CaZn2Al2 (P4/nmm)

CaZn2Al2 was built from CaGa2Al2 (P4/nmm) by replacing Ga by Zn.

How was it computed?
r2SCAN: meta-GGA DFT (our DFT code), gave the structure
HSE06: hybrid DFT (our DFT code), relaxed for itself
PBEsol: plane-wave DFT (our DFT code), relaxed for itself

Computing times, on virtual CPUs of a shared AMD EPYC server
Method | k-points | One run
r2SCAN (our DFT code) | 8×8×3 | 42 s on 1 CPU
r2SCAN (VASP) | 8×8×3 | not given
PBEsol (our DFT code) | 8×8×3 | 22 s on 1 CPU
r2SCAN+SOC (our DFT code) | 8×8×3 | 82 s on 1 CPU
HSE06 (our DFT code) | 8×8×3 | 2.3 min on 4 CPUs
One run is the wall time to compute the 10-atom cell from scratch, at fixed geometry with those k-points, plus any analysis of its bands, orbitals and charges, which differs between methods.

The resistivity is only the part that phonons cause in a perfect, ordered crystal, by the Boltzmann equation with harmonic phonons and no thermal expansion. In tests, half of 74 compounds measured 1.1 to 2 times r2SCAN's value, or 1.2 to 2.1 times PBEsol's, in part from their defects. A quarter measured more, carbides often several times as much, and a few about a third less than was computed. The mean over directions is the inverse of the mean conductivity, and is near a polycrystal's value. HSE06 tends to make a metal's bands too wide and its moments too large, so a GGA is often nearer to measurement.

Where are the atoms?
The crystal is tetragonal (P4/nmm). Its primitive cell in POSCAR format:
CaZn2Al2
1.0
4.1588 0 0
0 4.1588 0
0 0 11.1058
Al Ca Zn
4 2 4
Direct
0 0 0.5
0.5 0.5 0.5
0.5 0 0.865
0 0.5 0.135
0.5 0 0.2488
0 0.5 0.7512
0 0 0
0.5 0.5 0
0.5 0 0.6401
0 0.5 0.3599

What is known of its stability?
At 0 K, PBEsol finds no imaginary vibration in a supercell of 180 atoms.

What does the calculation predict?
Method | Formation energy (eV/atom) | Volume per atom (Å³) | Resistivity from phonons at 300 K (mean over directions), in μΩ cm | Bulk modulus (GPa)
r2SCAN | −0.297 | 19.21 | n/a | n/a
HSE06 | −0.246 | 19.74 | n/a | n/a
PBEsol | −0.260 | 18.86 | 11.2 | 65

It has no band gap in r2SCAN. It has none in HSE06 either.

What has been measured?
A sample of this composition has been made, with a cell that fits I4/mmm (Cordier et al., 1984).